Relaxed structures: Ba5Au2Ga

In Ba5Au2Ga, one Au atom in 8 was replaced by Li, Cu or Ag. All runs used one cell of 32 atoms, in which the atoms and the lattice relaxed.

Ba5Au2Ga (Fmmm), relaxed in PBEsol:
{"group": "Fmmm", "cell": {"a": 12.297, "b": 12.304, "c": 15.449}, "sites": [["Au", "8g", 0.1201, 0, 0], ["Au", "8h", 0, 0.1201, 0.5], ["Ba", "8e", 0.25, 0.25, 0], ["Ba", "16m", 0, 0.1718, 0.1411], ["Ba", "16n", 0.1719, 0, 0.3589], ["Ga", "8f", 0.25, 0.25, 0.25]]}

Li substituting for Au in Ba5Au2Ga (Fmmm), 1 in 8, relaxed in PBEsol:
{"group": "Cmm2", "cell": {"a": 12.348, "b": 15.549, "c": 12.297}, "sites": [["Au", "2a", 0, 0, 0.1284], ["Au", "2a", 0, 0, 0.3675], ["Au", "2b", 0, 0.5, 0.6408], ["Au", "4d", 0.1194, 0, 0.7499], ["Au", "4d", 0.1198, 0.5, 0.252], ["Ba", "4d", 0.2448, 0, 0.0024], ["Ba", "4d", 0.2496, 0.5, 0.4988], ["Ba", "4e", 0, 0.1393, 0.5747], ["Ba", "4e", 0, 0.1437, 0.9198], ["Ba", "4e", 0, 0.3559, 0.0895], ["Ba", "4e", 0, 0.3596, 0.4284], ["Ba", "8f", 0.172, 0.1413, 0.2518], ["Ba", "8f", 0.1789, 0.3565, 0.7436], ["Ga", "4c", 0.25, 0.25, 0.4983], ["Ga", "4c", 0.25, 0.25, 0.9993], ["Li", "2b", 0, 0.5, 0.8556]]}

Cu substituting for Au in Ba5Au2Ga (Fmmm), 1 in 8, relaxed in PBEsol:
32
Lattice="-4.3474 4.3466 -7.7429 4.3466 -4.3474 -7.7429 -8.6547 -8.6547 -0.0008" pbc="T T T"
Ba -8.653 -8.65 -15.472
Ba -5.831 -7.159 -13.275
Ba -2.857 -1.485 -13.287
Ga -4.341 -4.323 -11.602
Ga -0.015 0.003 -11.607
Ba -5.825 -10.153 -9.917
Ba -2.842 -7.171 -9.916
Ba -7.18 -5.816 -9.934
Ba -1.499 -2.835 -9.921
Ba -5.849 -1.484 -9.908
Ba -2.85 1.516 -9.91
Au -3.289 -9.709 -7.733
Ba 0.002 -8.682 -7.737
Ba -8.668 -8.635 -7.729
Au -5.38 -7.618 -7.733
Au -1.044 -5.373 -7.733
Cu -9.618 -5.253 -7.733
Ba -4.353 -4.327 -7.737
Au -7.732 -3.367 -7.734
Au 1.039 -3.29 -7.732
Au -3.304 -1.024 -7.733
Au -5.389 1.061 -7.733
Ba -5.824 -10.153 -5.551
Ba -5.849 -1.484 -5.556
Ba -2.85 1.515 -5.556
Ba -2.842 -7.171 -5.548
Ba -7.177 -5.813 -5.532
Ba -1.503 -2.839 -5.544
Ga -4.341 -4.322 -3.859
Ga -0.015 0.003 -3.864
Ba -5.834 -7.162 -2.191
Ba -2.853 -1.481 -2.178

Ag substituting for Au in Ba5Au2Ga (Fmmm), 1 in 8, relaxed in PBEsol:
{"group": "Cmm2", "cell": {"a": 12.312, "b": 15.482, "c": 12.311}, "sites": [["Ag", "2b", 0, 0.5, 0.8674], ["Au", "2a", 0, 0, 0.1292], ["Au", "2a", 0, 0, 0.3691], ["Au", "2b", 0, 0.5, 0.6331], ["Au", "4d", 0.12, 0, 0.7497], ["Au", "4d", 0.1201, 0.5, 0.2505], ["Ba", "4d", 0.2484, 0, 0.0006], ["Ba", "4d", 0.2499, 0.5, 0.4996], ["Ba", "4e", 0, 0.1405, 0.577], ["Ba", "4e", 0, 0.1418, 0.9209], ["Ba", "4e", 0, 0.3575, 0.0824], ["Ba", "4e", 0, 0.3592, 0.424], ["Ba", "8f", 0.1719, 0.1411, 0.2507], ["Ba", "8f", 0.174, 0.358, 0.7478], ["Ga", "4c", 0.25, 0.25, 0.4995], ["Ga", "4c", 0.25, 0.25, 0.9995]]}
